Relaxed structures: Zr6Al2P

One point defect at a time was put into Zr6Al2P: Zr-on-Al antisite; Al-on-P antisite. The perfect cell has 54 atoms. Its lattice was held, and the atoms relaxed.

Zr6Al2P (P31m), relaxed in r2SCAN:
{"group": "P31m", "cell": {"a": 7.588, "c": 3.697}, "sites": [["Al", "2b", "1/3", "2/3", 0.9999], ["P", "1a", 0, 0, 0.4998], ["Zr", "3c", 0, 0.2542, 0], ["Zr", "3c", 0, 0.6048, 0.5001]]}

Zr6Al2P (P31m), relaxed in PBEsol:
{"group": "P31m", "cell": {"a": 7.491, "c": 3.679}, "sites": [["Al", "2b", "1/3", "2/3", 0.0002], ["P", "1a", 0, 0, 0.5], ["Zr", "3c", 0, 0.3923, 0.4998], ["Zr", "3c", 0, 0.7464, 0]]}

A neutral Zr-on-Al antisite in Zr6Al2P (P31m), 54-atom cell, relaxed in r2SCAN:
{"group": "R3", "cell": {"a": 13.142, "c": 22.179}, "sites": [["Al", "3a", 0, 0, 0.1665], ["Al", "3a", 0, 0, 0.3341], ["Al", "3a", 0, 0, 0.5032], ["Al", "3a", 0, 0, 0.8303], ["Al", "3a", 0, 0, 0.9995], ["Al", "9b", 0.0006, 0.667, 0.8333], ["Al", "9b", 0.0021, 0.6679, 0], ["P", "9b", 0.0035, 0.3342, 0.0836], ["P", "9b", 0.0046, 0.3355, 0.9164], ["Zr", "3a", 0, 0, 0.6667], ["Zr", "9b", 0.0792, 0.5002, 0.333], ["Zr", "9b", 0.0832, 0.2465, 0.334], ["Zr", "9b", 0.0837, 0.5024, 0.4987], ["Zr", "9b", 0.0842, 0.249, 0.5016], ["Zr", "9b", 0.0847, 0.247, 0.1664], ["Zr", "9b", 0.0852, 0.2481, 0.9996], ["Zr", "9b", 0.1975, 0.7383, 0.2489], ["Zr", "9b", 0.1979, 0.738, 0.4178], ["Zr", "9b", 0.2004, 0.131, 0.9155], ["Zr", "9b", 0.2006, 0.1317, 0.2502], ["Zr", "9b", 0.2009, 0.132, 0.4179], ["Zr", "9b", 0.201, 0.1312, 0.0829]]}

A neutral Zr-on-Al antisite in Zr6Al2P (P31m), 54-atom cell, relaxed in PBEsol:
{"group": "R3", "cell": {"a": 12.976, "c": 22.072}, "sites": [["Al", "3a", 0, 0, 0.1645], ["Al", "3a", 0, 0, 0.3332], ["Al", "3a", 0, 0, 0.4998], ["Al", "3a", 0, 0, 0.667], ["Al", "3a", 0, 0, 0.836], ["Al", "9b", 0.0001, 0.6667, 0.8332], ["Al", "9b", 0.0015, 0.6671, 0.3335], ["P", "9b", 0.0032, 0.3344, 0.417], ["P", "9b", 0.0046, 0.3358, 0.2497], ["Zr", "3a", 0, 0, 0.9998], ["Zr", "9b", 0.0796, 0.4999, 0.6664], ["Zr", "9b", 0.0831, 0.2467, 0.6672], ["Zr", "9b", 0.0835, 0.5023, 0.8324], ["Zr", "9b", 0.0841, 0.5015, 0.5014], ["Zr", "9b", 0.0847, 0.2473, 0.4996], ["Zr", "9b", 0.085, 0.5034, 0.9997], ["Zr", "9b", 0.2, 0.7401, 0.5823], ["Zr", "9b", 0.2008, 0.7399, 0.751], ["Zr", "9b", 0.2015, 0.1307, 0.751], ["Zr", "9b", 0.2016, 0.1301, 0.2492], ["Zr", "9b", 0.2017, 0.1309, 0.5834], ["Zr", "9b", 0.2024, 0.1306, 0.4163]]}

A neutral Al-on-P antisite in Zr6Al2P (P31m), 54-atom cell, relaxed in r2SCAN:
{"group": "R3m", "cell": {"a": 13.142, "c": 22.179}, "sites": [["Al", "3a", 0, 0, 0.083], ["Al", "18c", 0.0016, 0.3335, 0.4997], ["Al", "18c", 0.002, 0.334, 0.3336], ["P", "3a", 0, 0, 0.249], ["P", "3a", 0, 0, 0.4165], ["P", "3a", 0, 0, 0.5835], ["P", "3a", 0, 0, 0.7506], ["P", "3a", 0, 0, 0.9178], ["Zr", "9b", 0.0845, 0.169, 0.4999], ["Zr", "9b", 0.0845, 0.169, 0.6668], ["Zr", "9b", 0.0845, 0.1691, 0.333], ["Zr", "9b", 0.0849, 0.1697, 0.8338], ["Zr", "9b", 0.0874, 0.1747, 0.1684], ["Zr", "9b", 0.0879, 0.1759, 0.9981], ["Zr", "9b", 0.2004, 0.4007, 0.7498], ["Zr", "9b", 0.2009, 0.4017, 0.5833], ["Zr", "9b", 0.201, 0.4019, 0.9164], ["Zr", "9b", 0.2021, 0.4041, 0.4168], ["Zr", "9b", 0.2021, 0.4043, 0.0833], ["Zr", "9b", 0.2022, 0.4045, 0.2502]]}

A neutral Al-on-P antisite in Zr6Al2P (P31m), 54-atom cell, relaxed in PBEsol:
{"group": "R3m", "cell": {"a": 12.976, "c": 22.072}, "sites": [["Al", "3a", 0, 0, 0.0832], ["Al", "18c", 0.0019, 0.3337, 0.4998], ["Al", "18c", 0.0022, 0.334, 0.3335], ["P", "3a", 0, 0, 0.2488], ["P", "3a", 0, 0, 0.4165], ["P", "3a", 0, 0, 0.5834], ["P", "3a", 0, 0, 0.7504], ["P", "3a", 0, 0, 0.918], ["Zr", "9b", 0.0842, 0.1684, 0.3331], ["Zr", "9b", 0.0843, 0.1685, 0.4998], ["Zr", "9b", 0.0843, 0.1686, 0.6667], ["Zr", "9b", 0.0845, 0.1689, 0.8337], ["Zr", "9b", 0.0875, 0.175, 0.1686], ["Zr", "9b", 0.088, 0.1759, 0.9981], ["Zr", "9b", 0.2006, 0.4012, 0.7498], ["Zr", "9b", 0.2018, 0.4036, 0.9163], ["Zr", "9b", 0.202, 0.4039, 0.5834], ["Zr", "9b", 0.2028, 0.4056, 0.0833], ["Zr", "9b", 0.2031, 0.4062, 0.2501], ["Zr", "9b", 0.2031, 0.4062, 0.4167]]}
